Relaxed structures: BaWAs3

In BaWAs3, every Ba atom was replaced by Ca or Sr. Each began in the structure of BaWAs3, and the atoms and the lattice relaxed within its symmetry.

BaWAs3 (C2/m), relaxed in PBEsol (GPAW):
{"group": "C2/m", "cell": {"a": 17.035, "b": 4.53, "c": 7.356, "beta": 98.87}, "sites": [["As", "4i", 0.0307, 0.5, 0.8516], ["As", "4i", 0.2084, 0.5, 0.5272], ["As", "4i", 0.2296, 0, 0.8788], ["Ba", "4i", 0.1129, 0, 0.2138], ["W", "4i", 0.1684, 0.5, 0.827]]}

CaWAs3 (C2/m), relaxed in PBEsol (GPAW):
{"group": "C2/m", "cell": {"a": 16.087, "b": 4.304, "c": 7.287, "beta": 108.3}, "sites": [["As", "4i", 0.0132, 0.5, 0.8381], ["As", "4i", 0.1966, 0.5, 0.4988], ["As", "4i", 0.2332, 0, 0.8676], ["Ca", "4i", 0.1253, 0, 0.1584], ["W", "4i", 0.1552, 0.5, 0.7931]]}

SrWAs3 (C2/m), relaxed in PBEsol (GPAW):
{"group": "C2/m", "cell": {"a": 16.581, "b": 4.422, "c": 7.348, "beta": 103.04}, "sites": [["As", "4i", 0.0231, 0.5, 0.8456], ["As", "4i", 0.204, 0.5, 0.5163], ["As", "4i", 0.2315, 0, 0.8736], ["Sr", "4i", 0.1191, 0, 0.1873], ["W", "4i", 0.1631, 0.5, 0.8128]]}

CaWAs3 (C2/m), held on the lattice of BaWAs3, relaxed in r2SCAN (VASP):
{"group": "C2/m", "cell": {"a": 17.087, "b": 4.596, "c": 7.473, "beta": 98.41}, "sites": [["As", "4i", 0.0274, 0.5, 0.8488], ["As", "4i", 0.2123, 0.5, 0.5407], ["As", "4i", 0.2263, 0, 0.8861], ["Ca", "4i", 0.1168, 0, 0.1787], ["W", "4i", 0.1681, 0.5, 0.8318]]}

CaWAs3 (C2/m), held on the lattice of BaWAs3, relaxed in PBEsol (GPAW):
{"group": "C2/m", "cell": {"a": 17.036, "b": 4.529, "c": 7.358, "beta": 98.87}, "sites": [["As", "4i", 0.0276, 0.5, 0.8494], ["As", "4i", 0.2108, 0.5, 0.5307], ["As", "4i", 0.2294, 0, 0.8777], ["Ca", "4i", 0.1204, 0, 0.1734], ["W", "4i", 0.1675, 0.5, 0.8293]]}
